Relaxed structures: WMoSeTe3

In WMoSeTe3, every W atom was replaced by Nb, Ta or Re. Each began in the structure of WMoSeTe3, and the atoms and the lattice relaxed within its symmetry.

NbMoSeTe3 (P-6m2), relaxed in rev-vdW-DF2 (VASP):
{"group": "P-6m2", "cell": {"a": 3.546, "c": 27.088}, "sites": [["Mo", "2g", 0, 0, 0.2427], ["Nb", "1e", "2/3", "1/3", 0], ["Nb", "1f", "2/3", "1/3", 0.5], ["Se", "2g", 0, 0, 0.0607], ["Te", "2g", 0, 0, 0.4303], ["Te", "2i", "2/3", "1/3", 0.1759], ["Te", "2i", "2/3", "1/3", 0.3094]]}
